Relaxed structures: Zr2Pt2GeSi

In Zr2Pt2GeSi, every Si atom was replaced by C, Sn or Pb. Each began in the structure of Zr2Pt2GeSi, and the atoms and the lattice relaxed within its symmetry.

Zr2Pt2GeC (R3m), unstable to distortion according to a learned potential, relaxed in PBEsol:
{"group": "R3m", "cell": {"a": 4.235, "c": 20.601}, "sites": [["C", "3a", 0, 0, 0.256], ["Ge", "3a", 0, 0, 0.748], ["Pt", "3a", 0, 0, 0.3728], ["Pt", "3a", 0, 0, 0.8737], ["Zr", "3a", 0, 0, 0.504], ["Zr", "3a", 0, 0, 0.9954]]}

Zr2Pt2GePb (R3m), relaxed in PBEsol:
{"group": "R3m", "cell": {"a": 4.433, "c": 21.863}, "sites": [["Ge", "3a", 0, 0, 0.7502], ["Pb", "3a", 0, 0, 0.2509], ["Pt", "3a", 0, 0, 0.3784], ["Pt", "3a", 0, 0, 0.87], ["Zr", "3a", 0, 0, 0.0028], ["Zr", "3a", 0, 0, 0.4977]]}
